Orthorhombic Mg3PAs from first principles

Mg3PAs was built from Zn3PAs (Cmme; itself made from Zn3P2 by substitution) by replacing Zn by Mg.

Structure relaxed by PBEsol in the program VASP. Relaxed separately: the machine-learned potential PET-MAD-S 1.6.

Computing times, on virtual CPUs of a shared server
Method | k-points | One run
PBEsol (VASP) | 6×6×6 | 1.8 min on 1 CPU
PET-MAD-S 1.6 | n/a | under 1 s on 1 CPU
One run is the wall time to compute the 10-atom cell from scratch, at fixed geometry with those k-points, plus any analysis of its bands, orbitals and charges, which differs between methods.

A machine-learned potential finds that this structure, once disturbed, distorts and gains at least 12 meV per atom. The formation energy's elemental references include orthorhombic P.

The crystal is orthorhombic (Cmme). Its primitive cell in extended XYZ format, in Å:
10
Lattice="4.2325 -4.3525 0 4.2325 4.3525 0 0 0 6.0698" pbc="T T T"
P 0 0 0
P 4.232 0 0
Mg 2.116 0 1.512
Mg 6.349 0 1.512
Mg 6.349 0 4.558
Mg 2.116 0 4.558
Mg 4.232 -2.176 1.392
Mg 4.232 2.176 4.677
As 2.116 -2.176 3.035
As 2.116 2.176 3.035

Property | PBEsol | PET-MAD-S 1.6
Band gap (eV) | 0.43 | n/a
Formation energy (eV/atom) | −0.455 | −0.625
Volume per atom (Å³) | 22.36 | 22.40
Bulk modulus (GPa) | n/a | 57
Harmonic-mean electron mass (m_e) | 0.285 | n/a
Harmonic-mean hole mass (m_e) | 0.47 | n/a

In PBEsol the gap is indirect; the valence edge is mainly As p; the conduction edge is mainly Mg p and As s. Local-orbital PBEsol in the program SIESTA disagrees on the harmonic-mean electron mass, giving 0.101 m_e.

At 0 K, PET-MAD-S 1.6 finds it unstable, with imaginary vibration at the zone centre (down to 29i cm⁻¹).